Orthorhombic Mn2Fe5Co from first principles

This crystal was modelled from Mn2Fe5Ni (Amm2; itself made from Fe by substitution) by replacing Ni by Co.

Method
VASP relaxed the cell in PBEsol, with PBE PAW potentials (Mn_pv, Fe, Co), a 500 eV cutoff, Gaussian smearing of 0.1 eV. A copy was also relaxed with the machine-learned potential PET-OMat-S.

Computing times, on virtual CPUs of a shared server
Method | k-points | One run
PBEsol (VASP) | 10×9×9 | 4.5 min on 16 CPUs
PET-OMat-S | n/a | under 1 s on 1 CPU
One run is the wall time to compute the 8-atom cell from scratch, at fixed geometry with those k-points, plus any analysis of its bands, orbitals and charges, which differs between methods.

The density of states is a broadened average over interpolated bands, and can be 20% or more from the value at the Fermi level itself. The formation energy's elemental references include antiferromagnetic fcc Mn. The spins were started parallel, and another order may lie lower.

Properties
Formation energy (eV/atom): PBEsol gives 0.068, PET-OMat-S gives 0.050
Spin moment per atom (μB): PBEsol gives 1.87
Volume per atom (Å³): PBEsol gives 10.79, PET-OMat-S gives 11.33
Bulk modulus (GPa): PET-OMat-S gives 164
Density of states at E_F (states/eV per atom): PBEsol gives 1.18

It has no band gap in PBEsol, and the states at the Fermi level are mainly Fe d and Mn d.

Stability
At 0 K, PET-OMat-S finds no imaginary vibration in a supercell of 64 atoms. In PBEsol it is unstable against its elements.

Structure
The crystal is orthorhombic (Amm2). Its primitive cell in POSCAR format:
Mn2Fe5Co
1.0
3.9237 0 0
0 2.8017 3.9276
0 -2.8017 3.9276
Mn Fe Co
2 5 1
Direct
0.5 0.7471 0.7471
0 0.5038 0.5038
0 0.5009 0.0014
0 0.0014 0.5009
0.5 0.2482 0.7492
0 0.9992 0.9992
0.5 0.7492 0.2482
0.5 0.2503 0.2503